Relaxed structures: In2Al4P3As3

One point defect at a time was put into In2Al4P3As3: P-on-Al antisite (site 3 of 4); As vacancy (next to 3 Al and 1 In). The perfect cell has 36 atoms. Its lattice was held, and the atoms relaxed.

In2Al4P3As3 (Cm), relaxed in r2SCAN (VASP):
{"group": "Cm", "cell": {"a": 13.365, "b": 4.042, "c": 11.446, "beta": 115.31}, "sites": [["Al", "2a", 0.0028, 0, 0.4945], ["Al", "2a", 0.1657, 0.5, 0.3407], ["Al", "2a", 0.3322, 0, 0.6619], ["Al", "2a", 0.3385, 0, 0.1809], ["As", "2a", 0.1733, 0, 0.223], ["As", "2a", 0.3291, 0.5, 0.0549], ["As", "2a", 0.3379, 0.5, 0.5416], ["In", "2a", 0.1622, 0.5, 0.823], ["In", "2a", 0.4995, 0.5, 0.9991], ["P", "2a", 0.003, 0.5, 0.3786], ["P", "2a", 0.1668, 0, 0.6904], ["P", "2a", 0.4889, 0, 0.8615]]}

In2Al4P3As3 (Cm), relaxed in PBEsol (VASP):
{"group": "Cm", "cell": {"a": 13.355, "b": 4.041, "c": 11.422, "beta": 115.3}, "sites": [["Al", "2a", 0.0028, 0, 0.4945], ["Al", "2a", 0.1654, 0.5, 0.3406], ["Al", "2a", 0.3322, 0, 0.6623], ["Al", "2a", 0.3388, 0, 0.1806], ["As", "2a", 0.1731, 0, 0.2225], ["As", "2a", 0.329, 0.5, 0.0539], ["As", "2a", 0.338, 0.5, 0.5419], ["In", "2a", 0.1618, 0.5, 0.8227], ["In", "2a", 0.4996, 0.5, 0.9989], ["P", "2a", 0.003, 0.5, 0.3789], ["P", "2a", 0.1667, 0, 0.6911], ["P", "2a", 0.4895, 0, 0.8621]]}

A neutral P-on-Al antisite (site 3 of 4) in In2Al4P3As3 (Cm), 36-atom cell, relaxed in r2SCAN (VASP):
36
Lattice="6.6824 -6.0636 -0.0107 6.6824 6.0636 -0.0107 -4.8763 0 10.3557" pbc="T T T"
As 10.81 0 0.542
As 4.13 -2.014 0.562
As 4.13 2.014 0.562
Al 3.682 -4.044 1.861
Al 3.602 0 1.868
Al 3.682 4.044 1.861
As 7.96 -2.051 2.28
As 1.195 0 2.291
As 7.96 2.051 2.28
Al 7.238 -4.043 3.527
P 7.255 0 3.522
Al 7.238 4.043 3.527
P 4.884 -4.033 3.916
P 4.74 0 3.924
P 4.884 4.033 3.916
Al 4.287 -2.014 5.11
Al -2.332 0 5.117
Al 4.287 2.014 5.11
As 1.864 -2.025 5.612
As 8.619 0 5.621
As 1.864 2.025 5.612
Al 7.881 -2.027 6.831
Al 7.881 2.027 6.831
Al 1.217 0 6.855
P 5.537 -2.017 7.128
P 5.537 2.017 7.128
P -1.127 0 7.157
In 4.836 -4.037 8.507
In 4.838 0 8.503
In 4.836 4.037 8.507
P 2.33 -4.04 8.903
P 2.344 0 8.911
P 2.33 4.04 8.903
In 1.802 -2.012 10.335
In 8.475 0 10.308
In 1.802 2.012 10.335

A neutral P-on-Al antisite (site 3 of 4) in In2Al4P3As3 (Cm), 36-atom cell, relaxed in PBEsol (VASP):
36
Lattice="6.6775 -6.0609 -0.0083 6.6775 6.0609 -0.0083 -4.8691 0 10.3321" pbc="T T T"
As 10.806 0 0.535
As 4.125 -2.019 0.553
As 4.125 2.019 0.553
Al 3.673 -4.046 1.861
Al 3.614 0 1.859
Al 3.673 4.046 1.861
As 7.939 -2.043 2.281
As 1.203 0 2.284
As 7.939 2.043 2.281
Al 7.23 -4.044 3.521
P 7.235 0 3.517
Al 7.23 4.044 3.521
P 4.879 -4.034 3.912
P 4.786 0 3.91
P 4.879 4.034 3.912
Al 4.298 -2.015 5.099
Al -2.336 0 5.107
Al 4.298 2.015 5.099
As 1.873 -2.02 5.6
As 8.601 0 5.608
As 1.873 2.02 5.6
Al 7.878 -2.027 6.822
Al 1.217 0 6.846
Al 7.878 2.027 6.822
P 5.533 -2.018 7.123
P -1.129 0 7.147
P 5.533 2.018 7.123
In 4.829 -4.037 8.487
In 4.833 0 8.483
In 4.829 4.037 8.487
P 2.335 -4.039 8.892
P 2.348 0 8.902
P 2.335 4.039 8.892
In 1.803 -2.014 10.313
In 8.478 0 10.289
In 1.803 2.014 10.313

A neutral As vacancy (next to 3 Al and 1 In) in In2Al4P3As3 (Cm), 36-atom cell, spin-polarized, relaxed in r2SCAN (VASP):
35
Lattice="6.6824 -6.0636 -0.0107 6.6824 6.0636 -0.0107 -4.8763 0 10.3557" pbc="T T T"
In 0.537 0 0.437
As 4.101 -2.054 0.515
As 4.101 2.054 0.515
As 11.091 0 0.596
Al 3.413 0 1.653
Al 3.653 -4.08 1.841
Al 3.653 4.08 1.841
As 7.9 -2.052 2.27
As 7.9 2.052 2.27
Al 7.137 0 3.456
Al 7.197 -4.04 3.568
Al 7.197 4.04 3.568
P 4.714 0 3.765
P 4.847 -4.04 3.912
P 4.847 4.04 3.912
Al 4.288 -1.985 5.08
Al -2.392 0 5.128
Al 4.288 1.985 5.08
As 8.51 0 5.538
As 1.867 -2.018 5.623
As 1.867 2.018 5.623
Al 7.889 -1.984 6.866
Al 1.217 0 6.885
Al 7.889 1.984 6.866
P 5.537 -1.989 7.102
P 5.537 1.989 7.102
P -1.148 0 7.156
In 4.786 -4.002 8.463
In 4.786 4.002 8.463
In 4.956 0 8.594
P 2.404 0 8.931
P 2.31 -4.128 8.963
P 2.31 4.128 8.963
In 1.795 -2.043 10.294
In 1.795 2.043 10.294

A neutral As vacancy (next to 3 Al and 1 In) in In2Al4P3As3 (Cm), 36-atom cell, spin-polarized, relaxed in PBEsol (VASP):
35
Lattice="6.6775 -6.0609 -0.0083 6.6775 6.0609 -0.0083 -4.8691 0 10.3321" pbc="T T T"
In 0.448 0 0.449
As 4.067 -2.018 0.544
As 4.067 2.018 0.544
As 11.056 0 0.57
Al 3.657 -4.079 1.836
Al 3.361 0 1.774
Al 3.657 4.079 1.836
As 7.899 -2.025 2.247
As 7.899 2.025 2.247
Al 0.582 -2.001 3.492
Al 7.137 0 3.464
Al 0.582 2.001 3.492
P 4.735 0 3.802
P 4.896 -4.055 3.884
P 4.896 4.055 3.884
Al 4.313 -2.008 5.075
Al -2.368 0 5.107
Al 4.313 2.008 5.075
As 8.522 0 5.533
As 1.878 -2.022 5.587
As 1.878 2.022 5.587
Al 7.885 -1.99 6.853
Al 1.217 0 6.851
Al 7.885 1.99 6.853
P 5.533 -2.007 7.11
P 5.533 2.007 7.11
P -1.15 0 7.152
In 4.77 -4.012 8.468
In 4.77 4.012 8.468
In 4.933 0 8.553
P 2.394 0 8.901
P 2.295 -4.127 8.964
P 2.295 4.127 8.964
In 1.774 -2.026 10.27
In 1.774 2.026 10.27
